Crystal record: V3Se2S2 (Cm)

This crystal was built from V3Se4 (C2/m) by replacing 50% of the Se by S in an ordered pattern.

How was it computed?
Structure relaxed by r2SCAN in the program VASP. Also run on that structure: PBEsol+SOC (VASP). Relaxed separately: PBEsol (Quantum ESPRESSO).

Computing times, on virtual CPUs of a shared AMD EPYC server
Method | k-points | One run
r2SCAN (VASP) | 11×7×11 | not given
PBEsol (Quantum ESPRESSO) | 11×7×11 | 3.9 min on 16 CPUs
PBEsol+SOC (VASP) | 11×7×11 | not given
MS-PBEl (VASP) | 11×7×11 | not given
SCAN (GPAW) | 11×7×11 | not given
HSE06 (VASP) | 6×4×6 | not given
RPA@PBEsol (VASP) | n/a | not given
PBEsol+DMFT (w2dynamics) | 10×6×10 | not given
One run is the wall time to compute the 7-atom cell from scratch, at fixed geometry with those k-points, plus any analysis of its bands, orbitals and charges, which differs between methods. The RPA's time for a cell covers about twenty starts of its program, on the primitive cell and several k-meshes, which count as one run. DMFT's k-points and times are for primitive cells, which can have fewer atoms, and one run covers its bands and all the iterations of its loop.

r2SCAN tends to overstate a metal's moments. The formation energy's elemental references include the S8 molecule. The density of states is a broadened average over interpolated bands, and can be 20% or more from the value at the Fermi level itself. The spins were started parallel, and another order may lie lower.

Where are the atoms?
The crystal is monoclinic (Cm). Its primitive cell in extended XYZ format, in Å:
7
Lattice="0 3.3419 0 -2.649 0 5.384 6.5272 -1.6709 0.0583" pbc="T T T"
V 6.418 1.671 0.146
V 2.493 0 1.744
V 1.387 1.671 3.669
S 0.322 0 2.458
S 4.606 0 0.104
Se 3.725 1.671 2.987
Se -0.79 1.671 5.277

What is known of its stability?
At 0 K, the machine-learned potential MACE-MPA-0 finds no imaginary vibration in a supercell of 14 atoms. Its r2SCAN energy of mixing from V3Se4 and V3S4 in the C2/m structure is +11 meV/atom. The RPA's numerical error is about 5 meV per atom in a crystal with a clear gap and 15 in one without (40 in a magnetic metal), or at times three times that, so it doesn't resolve smaller differences. In RPA@PBEsol (VASP), at the r2SCAN geometry and so with some strain energy, this crystal's formation energy from the elements is −1.032 eV/atom, and its energy of mixing from V3Se4 and V3S4 in the C2/m structure is 10.7 meV/atom.

What does the calculation predict?
Property | r2SCAN | PBEsol | PBEsol+SOC
Formation energy (eV/atom) | −1.061 | −0.939 | n/a
Spin moment per atom (μB) | 0.29 | 0.27 | 0.28
Volume per atom (Å³) | 16.85 | 15.81 | n/a
Density of states within 0.4 eV of E_F (states/eV per atom) | 0.41 | 0.60 | 0.59

It has no band gap in r2SCAN, and the states at the Fermi level are mainly V d. r2SCAN in the program GPAW has no result, as it didn't converge within the allowed steps. Dynamical mean-field theory (PBEsol+DMFT in w2dynamics; U = 4.9 eV and J = 0.64 eV on V d; a static U of 3 eV on S p and 3 eV on Se p) describes the paramagnet at 600 K. Such results depend on U and J, and some true Mott insulators stay metals. The paramagnet is a bad metal, in which d electrons of V scatter too strongly to form quasiparticles, so it has no mass enhancement. It has unscreened d moments of up to 2.3 μB.